Relaxed structures: Mo3ReS6Te2

Biaxial strain was applied to Mo3ReS6Te2 in the (010) plane. Positive strain is tensile. Indices refer to the conventional cell of the ordered crystal (Imm2). The atoms and the rest of the lattice relaxed, so that the only stress is the imposed one.

Mo3ReS6Te2 (Imm2), relaxed in rev-vdW-DF2 (VASP):
{"group": "Imm2", "cell": {"a": 3.225, "b": 25.946, "c": 5.604}, "sites": [["Mo", "2b", 0, 0.5, 0.6293], ["Mo", "4d", 0, 0.2498, 0.3374], ["Re", "2a", 0, 0, 0.6943], ["S", "4d", 0, 0.1903, 0.6719], ["S", "4d", 0, 0.3098, 0.6691], ["S", "4d", 0, 0.4361, 0.3229], ["Te", "4d", 0, 0.0715, 0.337]]}

Mo3ReS6Te2 (Imm2), -1.5% biaxial strain in the (010) plane, relaxed in r2SCAN+D3(BJ) (VASP):
{"group": "Imm2", "cell": {"a": 3.179, "b": 26.131, "c": 5.535}, "sites": [["Mo", "2b", 0, 0.5, 0.6307], ["Mo", "4d", 0, 0.2498, 0.3373], ["Re", "2a", 0, 0, 0.6926], ["S", "4d", 0, 0.1907, 0.6716], ["S", "4d", 0, 0.3094, 0.669], ["S", "4d", 0, 0.4369, 0.3231], ["Te", "4d", 0, 0.0712, 0.3374]]}

Mo3ReS6Te2 (Imm2), -1.5% biaxial strain in the (010) plane, relaxed in rev-vdW-DF2 (VASP):
{"group": "Imm2", "cell": {"a": 3.176, "b": 26.199, "c": 5.52}, "sites": [["Mo", "2b", 0, 0.5, 0.3661], ["Mo", "4d", 0, 0.2498, 0.6624], ["Re", "2a", 0, 0, 0.3108], ["S", "4d", 0, 0.1902, 0.3279], ["S", "4d", 0, 0.3098, 0.3307], ["S", "4d", 0, 0.4367, 0.676], ["Te", "4d", 0, 0.0726, 0.6645]]}

Mo3ReS6Te2 (Imm2), -0.75% biaxial strain in the (010) plane, relaxed in r2SCAN+D3(BJ) (VASP):
{"group": "Imm2", "cell": {"a": 3.203, "b": 26.015, "c": 5.577}, "sites": [["Mo", "2b", 0, 0.5, 0.371], ["Mo", "4d", 0, 0.2498, 0.663], ["Re", "2a", 0, 0, 0.305], ["S", "4d", 0, 0.1908, 0.3287], ["S", "4d", 0, 0.3093, 0.3313], ["S", "4d", 0, 0.4367, 0.6773], ["Te", "4d", 0, 0.0707, 0.6617]]}

Mo3ReS6Te2 (Imm2), -0.75% biaxial strain in the (010) plane, relaxed in rev-vdW-DF2 (VASP):
{"group": "Imm2", "cell": {"a": 3.2, "b": 26.075, "c": 5.562}, "sites": [["Mo", "2b", 0, 0.5, 0.6315], ["Mo", "4d", 0, 0.2498, 0.3374], ["Re", "2a", 0, 0, 0.692], ["S", "4d", 0, 0.1902, 0.6719], ["S", "4d", 0, 0.3098, 0.6691], ["S", "4d", 0, 0.4364, 0.3235], ["Te", "4d", 0, 0.0721, 0.3363]]}

Mo3ReS6Te2 (Imm2), +0.75% biaxial strain in the (010) plane, relaxed in r2SCAN+D3(BJ) (VASP):
{"group": "Imm2", "cell": {"a": 3.252, "b": 25.784, "c": 5.661}, "sites": [["Mo", "2b", 0, 0.5, 0.3733], ["Mo", "4d", 0, 0.2498, 0.6631], ["Re", "2a", 0, 0, 0.3024], ["S", "4d", 0, 0.1909, 0.3287], ["S", "4d", 0, 0.3092, 0.3314], ["S", "4d", 0, 0.4367, 0.6782], ["Te", "4d", 0, 0.0699, 0.6608]]}

Mo3ReS6Te2 (Imm2), +0.75% biaxial strain in the (010) plane, relaxed in rev-vdW-DF2 (VASP):
{"group": "Imm2", "cell": {"a": 3.249, "b": 25.826, "c": 5.646}, "sites": [["Mo", "2b", 0, 0.5, 0.6279], ["Mo", "4d", 0, 0.2498, 0.3372], ["Re", "2a", 0, 0, 0.6961], ["S", "4d", 0, 0.1903, 0.6717], ["S", "4d", 0, 0.3098, 0.6688], ["S", "4d", 0, 0.436, 0.3226], ["Te", "4d", 0, 0.0711, 0.3377]]}

Mo3ReS6Te2 (Imm2), +1.5% biaxial strain in the (010) plane, relaxed in r2SCAN+D3(BJ) (VASP):
{"group": "Imm2", "cell": {"a": 3.276, "b": 25.665, "c": 5.703}, "sites": [["Mo", "2b", 0, 0.5, 0.3732], ["Mo", "4d", 0, 0.2498, 0.6631], ["Re", "2a", 0, 0, 0.3021], ["S", "4d", 0, 0.191, 0.3287], ["S", "4d", 0, 0.3092, 0.3316], ["S", "4d", 0, 0.4369, 0.6785], ["Te", "4d", 0, 0.0697, 0.6605]]}

Mo3ReS6Te2 (Imm2), +1.5% biaxial strain in the (010) plane, relaxed in rev-vdW-DF2 (VASP):
{"group": "Imm2", "cell": {"a": 3.273, "b": 25.703, "c": 5.688}, "sites": [["Mo", "2b", 0, 0.5, 0.3731], ["Mo", "4d", 0, 0.2498, 0.6629], ["Re", "2a", 0, 0, 0.3026], ["S", "4d", 0, 0.1904, 0.3284], ["S", "4d", 0, 0.3097, 0.3313], ["S", "4d", 0, 0.436, 0.6778], ["Te", "4d", 0, 0.0708, 0.6617]]}

Mo3ReS6Te2 (Imm2), +1.5% biaxial strain in the (010) plane, other dimensions held, relaxed in r2SCAN+D3(BJ) (VASP):
{"group": "Imm2", "cell": {"a": 3.276, "b": 25.898, "c": 5.703}, "sites": [["Mo", "2b", 0, 0.5, 0.3736], ["Mo", "4d", 0, 0.2498, 0.663], ["Re", "2a", 0, 0, 0.3022], ["S", "4d", 0, 0.1915, 0.3287], ["S", "4d", 0, 0.3087, 0.3313], ["S", "4d", 0, 0.4374, 0.6786], ["Te", "4d", 0, 0.0692, 0.6606]]}

Mo3ReS6Te2 (Imm2), +1.5% biaxial strain in the (010) plane, other dimensions held, relaxed in rev-vdW-DF2 (VASP):
{"group": "Imm2", "cell": {"a": 3.273, "b": 25.948, "c": 5.688}, "sites": [["Mo", "2b", 0, 0.5, 0.3732], ["Mo", "4d", 0, 0.2498, 0.6629], ["Re", "2a", 0, 0, 0.3026], ["S", "4d", 0, 0.1909, 0.3285], ["S", "4d", 0, 0.3092, 0.3311], ["S", "4d", 0, 0.4366, 0.6778], ["Te", "4d", 0, 0.0702, 0.6617]]}
